Relaxed structures: WSeTe

Biaxial strain was applied to WSeTe in the (001) plane. Positive strain is tensile. Indices refer to the conventional cell of the ordered crystal (Cm). On the hexagonal axes of the simpler crystal in which Se and Te aren't told apart, (001) is of the type {10-11}. The atoms and the rest of the lattice relaxed, so that the only stress is the imposed one.

WSeTe (Cm), -1.6% biaxial strain in the (001) plane, relaxed in rVV10:
{"group": "Cm", "cell": {"a": 27.847, "b": 3.416, "c": 6.033, "beta": 101.62}, "sites": [["Se", "2a", 0.1901, 0.5, 0.3512], ["Se", "2a", 0.3097, 0.5, 0.1485], ["Se", "2a", 0.3114, 0, 0.6502], ["Se", "2a", 0.4324, 0.5, 0.2628], ["Te", "2a", 0.0581, 0.5, 0.2305], ["Te", "2a", 0.061, 0, 0.7283], ["Te", "2a", 0.1971, 0, 0.8571], ["Te", "2a", 0.4401, 0, 0.7711], ["W", "2a", 0.1287, 0.5, 0.97], ["W", "2a", 0.1291, 0, 0.4543], ["W", "2a", 0.3711, 0, 0.0434], ["W", "2a", 0.3712, 0.5, 0.5326]]}

WSeTe (Cm), -0.8% biaxial strain in the (001) plane, relaxed in rVV10:
{"group": "Cm", "cell": {"a": 28.073, "b": 3.444, "c": 6.019, "beta": 101.78}, "sites": [["Se", "2a", 0.1894, 0.5, 0.353], ["Se", "2a", 0.3103, 0.5, 0.1465], ["Se", "2a", 0.312, 0, 0.6485], ["Se", "2a", 0.4319, 0.5, 0.2625], ["Te", "2a", 0.0587, 0.5, 0.2306], ["Te", "2a", 0.0615, 0, 0.7287], ["Te", "2a", 0.1966, 0, 0.8591], ["Te", "2a", 0.4397, 0, 0.771], ["W", "2a", 0.1287, 0.5, 0.97], ["W", "2a", 0.129, 0, 0.455], ["W", "2a", 0.3712, 0, 0.0428], ["W", "2a", 0.3713, 0.5, 0.5323]]}

WSeTe (Cm), +0.8% biaxial strain in the (001) plane, relaxed in rVV10:
{"group": "Cm", "cell": {"a": 28.496, "b": 3.5, "c": 5.992, "beta": 101.99}, "sites": [["Se", "2a", 0.1882, 0.5, 0.0178], ["Se", "2a", 0.3113, 0.5, 0.4819], ["Se", "2a", 0.3129, 0, 0.9824], ["Se", "2a", 0.4307, 0.5, 0.5997], ["Te", "2a", 0.06, 0.5, 0.8892], ["Te", "2a", 0.0625, 0, 0.3956], ["Te", "2a", 0.1957, 0, 0.5262], ["Te", "2a", 0.4386, 0, 0.1069], ["W", "2a", 0.1288, 0.5, 0.2866], ["W", "2a", 0.1289, 0, 0.8005], ["W", "2a", 0.3712, 0.5, 0.2117], ["W", "2a", 0.3712, 0, 0.7014]]}

WSeTe (Cm), +1.6% biaxial strain in the (001) plane, relaxed in rVV10:
{"group": "Cm", "cell": {"a": 28.626, "b": 3.527, "c": 5.98, "beta": 101.43}, "sites": [["Se", "2a", 0.1876, 0.5, 0.0121], ["Se", "2a", 0.3118, 0.5, 0.4876], ["Se", "2a", 0.3134, 0, 0.9876], ["Se", "2a", 0.4303, 0.5, 0.5996], ["Te", "2a", 0.0605, 0.5, 0.8897], ["Te", "2a", 0.063, 0, 0.3958], ["Te", "2a", 0.1952, 0, 0.5205], ["Te", "2a", 0.4382, 0, 0.1067], ["W", "2a", 0.1287, 0.5, 0.2849], ["W", "2a", 0.1289, 0, 0.7983], ["W", "2a", 0.3712, 0.5, 0.2136], ["W", "2a", 0.3712, 0, 0.7035]]}

WSeTe (Cm), +1.6% biaxial strain in the (001) plane, other dimensions held, relaxed in rVV10:
{"group": "Cm", "cell": {"a": 28.73, "b": 3.527, "c": 6.01, "beta": 101.96}, "sites": [["Se", "2a", 0.1874, 0.5, 0.0175], ["Se", "2a", 0.3119, 0.5, 0.4821], ["Se", "2a", 0.3136, 0, 0.9825], ["Se", "2a", 0.43, 0.5, 0.5988], ["Te", "2a", 0.0608, 0.5, 0.8903], ["Te", "2a", 0.0633, 0, 0.3964], ["Te", "2a", 0.195, 0, 0.5261], ["Te", "2a", 0.4379, 0, 0.106], ["W", "2a", 0.1288, 0.5, 0.2875], ["W", "2a", 0.1289, 0, 0.8012], ["W", "2a", 0.3712, 0, 0.7005], ["W", "2a", 0.3712, 0.5, 0.2112]]}
